Relaxed structures: Ga2AlPAs2

In Ga2AlPAs2, one P atom in 4 (next to 2 Al and 2 Ga) was replaced by N, Si or Te. All runs used one cell of 24 atoms, in which the atoms and the lattice relaxed.

Ga2AlPAs2 (Pm), relaxed in PBEsol (VASP):
{"group": "Pm", "cell": {"a": 6.854, "b": 3.958, "c": 9.688, "beta": 90.03}, "sites": [["Al", "1b", 0.1666, 0.5, 0.3404], ["Al", "1b", 0.5, 0.5, 0], ["As", "1a", 0.6668, 0, 0.0867], ["As", "1a", 0.9999, 0, 0.7468], ["As", "1b", 0.1664, 0.5, 0.0868], ["As", "1b", 0.5, 0.5, 0.747], ["Ga", "1a", 0.3335, 0, 0.6597], ["Ga", "1a", 0.667, 0, 0.3401], ["Ga", "1a", 0, 0, 0.9996], ["Ga", "1b", 0.833, 0.5, 0.6601], ["P", "1a", 0.3337, 0, 0.416], ["P", "1b", 0.833, 0.5, 0.4167]]}

N substituting for P (next to 2 Al and 2 Ga) in Ga2AlPAs2 (Pm), 1 in 4, relaxed in PBEsol (VASP):
24
Lattice="-6.7568 3.892 -0.0102 6.7568 3.892 0.0102 -0.0145 3.892 -9.547" pbc="T T T"
Al 3.341 5.803 -9.485
Al -3.416 5.873 -9.495
Ga -0.016 7.784 -9.528
As 0.041 3.892 -7.173
As -3.426 5.888 -7.052
As -0.009 7.784 -7.12
As 3.33 5.788 -7.042
Ga -1.143 5.815 -6.309
Ga 5.614 5.861 -6.299
Ga 2.245 7.784 -6.258
Ga 2.212 3.892 -5.993
N 2.188 3.892 -3.96
P -1.108 5.828 -3.975
P 5.648 5.848 -3.965
P 2.212 7.784 -3.932
Al 1.273 2.218 -3.365
Al 1.273 5.566 -3.365
Ga -2.274 3.892 -3.294
Ga 4.311 3.892 -3.288
As 1.156 2 -0.92
As 1.156 5.784 -0.92
As -2.248 3.892 -0.846
As 4.456 3.892 -0.806
Ga 0.038 7.784 -0.134

Si substituting for P (next to 2 Al and 2 Ga) in Ga2AlPAs2 (Pm), 1 in 4, relaxed in PBEsol (VASP):
24
Lattice="-6.8752 3.963 0.0343 6.8752 3.963 -0.0343 0.0486 3.963 -9.7345" pbc="T T T"
Ga 0.037 3.963 -9.686
Ga 0.05 7.926 -9.729
As 0.045 3.963 -7.253
As -3.394 5.936 -7.287
As 3.481 5.953 -7.321
As 0.033 7.926 -7.27
Ga 2.369 3.963 -6.415
Ga -1.111 5.941 -6.401
Ga 5.764 5.948 -6.435
Ga 2.333 7.926 -6.426
Si 2.295 3.963 -4.053
P 5.741 5.936 -4.081
P 2.315 7.926 -4.064
P -1.135 5.953 -4.046
Ga -2.268 3.963 -3.31
Al -5.729 5.92 -3.269
Al 1.147 5.969 -3.303
Ga -2.282 7.926 -3.336
As 4.601 3.963 -0.904
As 1.131 1.962 -0.834
As -2.287 3.963 -0.846
As 1.131 5.964 -0.834
Al 3.447 5.932 -0.04
Al -3.428 5.957 -0.006

Te substituting for P (next to 2 Al and 2 Ga) in Ga2AlPAs2 (Pm), 1 in 4, relaxed in PBEsol (VASP):
24
Lattice="-6.965 4.0126 -0.0138 6.965 4.0126 0.0138 -0.0196 4.0126 -9.7572" pbc="T T T"
Ga -0.038 4.013 -9.699
As -0.055 4.013 -7.253
As -3.469 5.98 -7.328
As 3.496 6.058 -7.314
As -0.018 8.025 -7.297
Ga -4.65 8.025 -6.729
Ga 2.287 8.025 -6.454
Ga -1.172 6.04 -6.442
Ga 5.793 5.997 -6.428
P -1.173 5.999 -4.072
P 5.792 6.039 -4.058
P 2.332 8.025 -4.071
Te 2.314 4.013 -4.037
Ga -2.332 4.013 -3.332
Al -5.94 5.801 -3.243
Al 1.025 6.237 -3.229
Ga -2.05 8.025 -3.237
As -2.326 4.013 -0.863
As 1.148 1.989 -0.792
As 4.662 4.013 -0.809
As 1.148 6.036 -0.792
Ga -0.019 4.013 -0.012
Al -3.477 6.02 -0.04
Al 3.488 6.018 -0.026
